Relaxed structures: Fe

Hydrostatic pressure was applied to Fe. The atoms and the lattice relaxed at each pressure.

Fe (Im-3m), at 2 GPa, spin-polarized, relaxed in PBE (Quantum ESPRESSO):
{"group": "Im-3m", "cell": {"a": 2.826}, "sites": [["Fe", "2a", 0, 0, 0]]}

Fe (Im-3m), at 2 GPa, spin-polarized, relaxed in RPBE (VASP):
{"group": "Im-3m", "cell": {"a": 2.85}, "sites": [["Fe", "2a", 0, 0, 0]]}

Fe (Im-3m), at 4 GPa, spin-polarized, relaxed in PBE (Quantum ESPRESSO):
{"group": "Im-3m", "cell": {"a": 2.817}, "sites": [["Fe", "2a", 0, 0, 0]]}

Fe (Im-3m), at 4 GPa, spin-polarized, relaxed in RPBE (VASP):
{"group": "Im-3m", "cell": {"a": 2.84}, "sites": [["Fe", "2a", 0, 0, 0]]}

Fe (Im-3m), at 6 GPa, spin-polarized, relaxed in PBE (Quantum ESPRESSO):
{"group": "Im-3m", "cell": {"a": 2.81}, "sites": [["Fe", "2a", 0, 0, 0]]}

Fe (Im-3m), at 6 GPa, spin-polarized, relaxed in RPBE (VASP):
{"group": "Im-3m", "cell": {"a": 2.831}, "sites": [["Fe", "2a", 0, 0, 0]]}

Fe (Im-3m), at 8 GPa, spin-polarized, relaxed in PBE (Quantum ESPRESSO):
{"group": "Im-3m", "cell": {"a": 2.802}, "sites": [["Fe", "2a", 0, 0, 0]]}

Fe (Im-3m), at 8 GPa, spin-polarized, relaxed in RPBE (VASP):
{"group": "Im-3m", "cell": {"a": 2.822}, "sites": [["Fe", "2a", 0, 0, 0]]}

Fe (Im-3m), at 8 GPa, spin-polarized, relaxed in r2SCAN (VASP):
{"group": "Im-3m", "cell": {"a": 2.822}, "sites": [["Fe", "2a", 0, 0, 0]]}
